Relaxed structures: Cu2CoSiS4

In Cu2CoSiS4, every Co atom was replaced by Fe, Ni or Sn. Each began in the structure of Cu2CoSiS4, and the atoms and the lattice relaxed within its symmetry.

Cu2CoSiS4 (I-42m), spin-polarized, not the ground state, relaxed in PBEsol:
{"group": "I-42m", "cell": {"a": 5.124, "c": 10.299}, "sites": [["Co", "2a", 0, 0, 0], ["Cu", "4d", 0, 0.5, 0.25], ["S", "8i", 0.2446, 0.2446, 0.6211], ["Si", "2b", 0, 0, 0.5]]}

Cu2CoSiS4 (I-42m), spin-polarized, not the ground state, relaxed in HSE06:
{"group": "I-42m", "cell": {"a": 5.243, "c": 10.553}, "sites": [["Co", "2a", 0, 0, 0], ["Cu", "4d", 0, 0.5, 0.25], ["S", "8i", 0.2335, 0.2335, 0.6203], ["Si", "2b", 0, 0, 0.5]]}

Cu2CoSiS4 (I-42m), spin-polarized, not the ground state, relaxed in HISS:
{"group": "I-42m", "cell": {"a": 5.237, "c": 10.529}, "sites": [["Co", "2a", 0, 0, 0], ["Cu", "4d", 0, 0.5, 0.25], ["S", "8i", 0.2321, 0.2321, 0.6199], ["Si", "2b", 0, 0, 0.5]]}

Cu2FeSiS4 (I-42m), spin-polarized, not the ground state, relaxed in PBEsol:
{"group": "I-42m", "cell": {"a": 5.185, "c": 10.257}, "sites": [["Cu", "4d", 0, 0.5, 0.25], ["Fe", "2a", 0, 0, 0], ["S", "8i", 0.2409, 0.2409, 0.6223], ["Si", "2b", 0, 0, 0.5]]}

Cu2FeSiS4 (I-42m), spin-polarized, not the ground state, relaxed in HSE06:
{"group": "I-42m", "cell": {"a": 5.311, "c": 10.425}, "sites": [["Cu", "4d", 0, 0.5, 0.25], ["Fe", "2a", 0, 0, 0], ["S", "8i", 0.2309, 0.2309, 0.6209], ["Si", "2b", 0, 0, 0.5]]}

Cu2FeSiS4 (I-42m), spin-polarized, not the ground state, relaxed in HISS:
{"group": "I-42m", "cell": {"a": 5.309, "c": 10.395}, "sites": [["Cu", "4d", 0, 0.5, 0.25], ["Fe", "2a", 0, 0, 0], ["S", "8i", 0.2292, 0.2292, 0.6207], ["Si", "2b", 0, 0, 0.5]]}

Cu2NiSiS4 (I-42m), spin-polarized, not the ground state, relaxed in PBEsol:
{"group": "I-42m", "cell": {"a": 5.115, "c": 10.179}, "sites": [["Cu", "4d", 0, 0.5, 0.25], ["Ni", "2a", 0, 0, 0], ["S", "8i", 0.2472, 0.2472, 0.6197], ["Si", "2b", 0, 0, 0.5]]}

Cu2SnSiS4 (I-42m), unstable to distortion according to a learned potential, relaxed in PBEsol (doubtful: two programs disagree under PBEsol):
{"group": "I-42m", "cell": {"a": 5.916, "c": 8.836}, "sites": [["Cu", "4d", 0, 0.5, 0.25], ["S", "8i", 0.2032, 0.2032, 0.6462], ["Si", "2b", 0, 0, 0.5], ["Sn", "2a", 0, 0, 0]]}

Cu2SnSiS4 (I-42m), unstable to distortion according to a learned potential, relaxed in HSE06:
{"group": "I-42m", "cell": {"a": 6.003, "c": 8.978}, "sites": [["Cu", "4d", 0, 0.5, 0.25], ["S", "8i", 0.2012, 0.2012, 0.6413], ["Si", "2b", 0, 0, 0.5], ["Sn", "2a", 0, 0, 0]]}

Cu2SnSiS4 (I-42m), unstable to distortion according to a learned potential, relaxed in HISS:
{"group": "I-42m", "cell": {"a": 6.005, "c": 8.884}, "sites": [["Cu", "4d", 0, 0.5, 0.25], ["S", "8i", 0.2006, 0.2006, 0.641], ["Si", "2b", 0, 0, 0.5], ["Sn", "2a", 0, 0, 0]]}

Cu2SnSiS4 (I-42m), held on the lattice of Cu2CoSiS4, relaxed in r2SCAN:
{"group": "I-42m", "cell": {"a": 5.195, "c": 10.419}, "sites": [["Cu", "4d", 0, 0.5, 0.25], ["S", "8i", 0.205, 0.205, 0.6387], ["Si", "2b", 0, 0, 0.5], ["Sn", "2a", 0, 0, 0]]}

Cu2SnSiS4 (I-42m), held on the lattice of Cu2CoSiS4, relaxed in PBEsol:
{"group": "I-42m", "cell": {"a": 5.124, "c": 10.299}, "sites": [["Cu", "4d", 0, 0.5, 0.25], ["S", "8i", 0.2062, 0.2062, 0.6404], ["Si", "2b", 0, 0, 0.5], ["Sn", "2a", 0, 0, 0]]}

Cu2SnSiS4 (I-42m), held on the lattice of Cu2CoSiS4, relaxed in HSE06:
{"group": "I-42m", "cell": {"a": 5.243, "c": 10.552}, "sites": [["Cu", "4d", 0, 0.5, 0.25], ["S", "8i", 0.2045, 0.2045, 0.6366], ["Si", "2b", 0, 0, 0.5], ["Sn", "2a", 0, 0, 0]]}

Cu2SnSiS4 (I-42m), held on the lattice of Cu2CoSiS4, relaxed in HISS:
{"group": "I-42m", "cell": {"a": 5.237, "c": 10.529}, "sites": [["Cu", "4d", 0, 0.5, 0.25], ["S", "8i", 0.2043, 0.2043, 0.6357], ["Si", "2b", 0, 0, 0.5], ["Sn", "2a", 0, 0, 0]]}
